Relaxed structures: Al2Cu

One point defect at a time was put into Al2Cu: Cu vacancy; O interstitial; C interstitial. The perfect cell has 27 atoms. Its lattice was held, and the atoms relaxed.

A neutral Cu vacancy in Al2Cu (P-3m1), 27-atom cell, relaxed in PBEsol (VASP):
{"group": "R-3m", "cell": {"a": 8.527, "c": 18.485}, "sites": [["Al", "18h", 0.1094, 0.2188, 0.8986], ["Al", "18h", 0.1096, 0.5548, 0.2283], ["Al", "18h", 0.1101, 0.2201, 0.2258], ["Cu", "6c", 0, 0, 0.3332], ["Cu", "18f", 0, 0.3436, 0]]}

A neutral O interstitial in Al2Cu (P-3m1), 27-atom cell, relaxed in PBEsol (VASP):
{"group": "R3m", "cell": {"a": 8.527, "c": 18.485}, "sites": [["Al", "3a", 0, 0, 0.0045], ["Al", "3a", 0, 0, 0.3401], ["Al", "3a", 0, 0, 0.6455], ["Al", "9b", 0.2193, 0.1097, 0.465], ["Al", "9b", 0.2194, 0.4389, 0.4568], ["Al", "9b", 0.2221, 0.4442, 0.7938], ["Al", "18c", 0.0074, 0.3364, 0.0048], ["Cu", "9b", 0.0739, 0.5369, 0.2325], ["Cu", "9b", 0.1079, 0.2158, 0.2324], ["Cu", "9b", 0.1099, 0.2199, 0.8982], ["O", "3a", 0, 0, 0.7451]]}

A neutral C interstitial in Al2Cu (P-3m1), 27-atom cell, relaxed in PBEsol (VASP):
{"group": "R-3m", "cell": {"a": 8.527, "c": 18.485}, "sites": [["Al", "18h", 0.1036, 0.5518, 0.2309], ["Al", "18h", 0.108, 0.554, 0.5632], ["Al", "18h", 0.1086, 0.2172, 0.2242], ["C", "3b", 0, 0, 0.5], ["Cu", "3a", 0, 0, 0], ["Cu", "6c", 0, 0, 0.3274], ["Cu", "18f", 0, 0.3459, 0]]}
